Relaxed structures: Zn6SSe2Te3

In Zn6SSe2Te3, one Se atom in 4 (site 2 of 2) was replaced by As or Sb. All runs used one cell of 24 atoms, in which the atoms and the lattice relaxed.

Zn6SSe2Te3 (Cm), relaxed in r2SCAN:
{"group": "Cm", "cell": {"a": 21.496, "b": 4.14, "c": 7.166, "beta": 109.45}, "sites": [["S", "2a", 0.3749, 0, 0.3743], ["Se", "2a", 0.0408, 0, 0.7036], ["Se", "2a", 0.2098, 0.5, 0.0447], ["Te", "2a", 0.0404, 0.5, 0.2105], ["Te", "2a", 0.2092, 0, 0.5437], ["Te", "2a", 0.3745, 0.5, 0.8763], ["Zn", "2a", 0.0018, 0, 0.9858], ["Zn", "2a", 0.1656, 0, 0.8461], ["Zn", "2a", 0.1677, 0.5, 0.3218], ["Zn", "2a", 0.3345, 0.5, 0.1896], ["Zn", "2a", 0.3371, 0, 0.6462], ["Zn", "2a", 0.4936, 0, 0.5075]]}

Zn6SSe2Te3 (Cm), relaxed in HISS:
{"group": "Cm", "cell": {"a": 21.486, "b": 4.135, "c": 7.161, "beta": 109.46}, "sites": [["S", "2a", 0.3749, 0, 0.3754], ["Se", "2a", 0.0407, 0, 0.3778], ["Se", "2a", 0.2098, 0.5, 0.375], ["Te", "2a", 0.0404, 0.5, 0.8702], ["Te", "2a", 0.2092, 0, 0.8748], ["Te", "2a", 0.3745, 0.5, 0.8727], ["Zn", "2a", 0.0018, 0, 0.0178], ["Zn", "2a", 0.1656, 0, 0.4854], ["Zn", "2a", 0.1677, 0.5, 0.0138], ["Zn", "2a", 0.3344, 0.5, 0.4795], ["Zn", "2a", 0.337, 0, 0.0278], ["Zn", "2a", 0.4937, 0, 0.4798]]}

As substituting for Se (site 2 of 2) in Zn6SSe2Te3 (Cm), 1 in 4, relaxed in r2SCAN:
24
Lattice="-2.4259 -4.1096 6.7738 2.4264 -4.1095 -6.7737 8.3363 2.0542 6.69" pbc="T T T"
As 1.607 -4.11 -2.015
Zn 3.839 -4.109 -1.101
Te 8.372 -2.058 -0.889
Zn 0.12 -4.107 -0.174
Se 4.426 -2.058 0.264
Zn 6.734 -2.051 1.245
Te 0.34 -6.147 1.436
Te 0.344 -2.07 1.439
Zn 2.842 -6.176 2.117
Zn 2.85 -2.044 2.116
S 7.153 -4.118 2.467
Zn 9.386 -4.038 3.426
Zn 9.394 -0.072 3.428
Te 3.176 -4.11 3.653
Te 3.192 0 3.666
Zn 5.706 -4.107 4.3
Zn 5.717 -0.006 4.29
Se -0.827 -4.109 4.751
Zn 1.495 -4.111 5.714
Te 5.923 -2.054 5.896
Zn -2.308 -4.11 6.665
Se 1.984 -2.053 7.036
Zn 4.285 -2.059 8.013
S 4.742 -4.102 9.239

As substituting for Se (site 2 of 2) in Zn6SSe2Te3 (Cm), 1 in 4, relaxed in PBEsol (doubtful: it relaxed to a cell whose proportions differ from the given one's by over 8%):
24
Lattice="-2.4132 -4.0789 6.7296 2.4139 -4.0794 -6.7298 8.2749 2.039 6.6402" pbc="T T T"
As 1.605 -4.08 -2.01
Zn 3.824 -4.079 -1.09
Te 8.313 -2.043 -0.884
Zn 0.122 -4.077 -0.177
Se 4.397 -2.044 0.26
Zn 6.689 -2.035 1.234
Te 0.331 -6.099 1.429
Te 0.333 -2.058 1.432
Zn 2.818 -6.131 2.102
Zn 2.825 -2.028 2.1
S 7.103 -4.088 2.443
Zn 9.312 -4.014 3.391
Zn 9.322 -0.066 3.394
Te 3.151 -4.08 3.63
Te 3.168 0 3.646
Zn 5.665 -4.076 4.267
Zn 5.68 -0.006 4.255
Se -0.822 -4.079 4.714
Zn 1.482 -4.08 5.673
Te 5.877 -2.038 5.857
Zn -2.294 -4.079 6.621
Se 1.966 -2.036 6.988
Zn 4.251 -2.044 7.959
S 4.708 -4.071 9.171

As substituting for Se (site 2 of 2) in Zn6SSe2Te3 (Cm), 1 in 4, relaxed in HSE06:
24
Lattice="-2.431 -4.1436 6.7617 2.4287 -4.1489 -6.7658 8.4328 2.0789 6.711" pbc="T T T"
As 1.638 -4.149 -2.02
Zn 3.893 -4.145 -1.091
Te 8.449 -2.074 -0.865
Zn 0.085 -4.14 -0.172
Se 4.473 -2.074 0.273
Zn 6.799 -2.068 1.258
Te 0.356 -6.206 1.429
Te 0.36 -2.084 1.435
Zn 2.87 -6.225 2.123
Zn 2.878 -2.062 2.125
S 7.226 -4.151 2.485
Zn 9.468 -4.083 3.451
Zn 9.476 -0.054 3.454
Te 3.219 -4.146 3.654
Te 3.239 0.003 3.666
Zn 5.755 -4.141 4.318
Zn 5.77 0.004 4.312
Se -0.815 -4.145 4.742
Zn 1.532 -4.145 5.711
Te 5.989 -2.069 5.907
Zn -2.327 -4.142 6.652
Se 2.028 -2.069 7.035
Zn 4.347 -2.071 8.023
S 4.811 -4.134 9.248

Sb substituting for Se (site 2 of 2) in Zn6SSe2Te3 (Cm), 1 in 4, spin-polarized, relaxed in r2SCAN:
24
Lattice="-2.3809 -4.1474 6.6988 2.3993 -4.1913 -6.7194 8.5062 2.0826 6.7371" pbc="T T T"
Sb 1.662 -4.185 -1.988
Zn 4.064 -4.174 -1.005
Te 8.498 -2.112 -0.818
Se 4.53 -2.076 0.321
Zn 6.855 -2.084 1.283
Te 0.405 -6.26 1.41
Te 0.405 -2.073 1.429
Zn 2.905 -6.26 2.148
Zn 2.918 -2.08 2.159
S 7.255 -4.208 2.481
Zn 9.474 -4.222 3.41
Zn 9.477 0.041 3.438
Te 3.283 -4.175 3.638
Te 3.324 0.003 3.651
Zn 5.806 -4.184 4.33
Zn 5.829 0.008 4.33
Se -0.77 -4.154 4.699
Zn 1.608 -4.164 5.671
Te 6.024 -2.088 5.885
Zn -2.299 -4.148 6.589
Zn 8.454 -2.068 6.697
Se 2.093 -2.095 7.017
Zn 4.392 -2.087 7.986
S 4.903 -4.132 9.196

Sb substituting for Se (site 2 of 2) in Zn6SSe2Te3 (Cm), 1 in 4, spin-polarized, relaxed in PBEsol (doubtful: it relaxed to a cell whose proportions differ from the given one's by over 8%):
24
Lattice="-2.3719 -4.1323 6.6569 2.376 -4.1429 -6.6619 8.4533 2.0688 6.6836" pbc="T T T"
Sb 1.653 -4.142 -1.967
Zn 4.039 -4.134 -0.984
Te 8.437 -2.078 -0.806
Se 4.497 -2.051 0.322
Zn 6.807 -2.057 1.281
Te 0.388 -6.215 1.417
Te 0.395 -2.059 1.427
Zn 2.869 -6.212 2.144
Zn 2.89 -2.065 2.147
S 7.199 -4.167 2.467
Zn 9.391 -4.183 3.394
Zn 9.413 0.048 3.407
Te 3.255 -4.143 3.622
Te 3.305 0.003 3.628
Zn 5.762 -4.15 4.306
Zn 5.796 0.01 4.293
Se -0.767 -4.131 4.667
Zn 1.586 -4.14 5.636
Te 5.977 -2.068 5.847
Zn -2.288 -4.134 6.548
Zn 8.397 -2.063 6.646
Se 2.075 -2.087 6.969
Zn 4.357 -2.08 7.934
S 4.868 -4.109 9.13
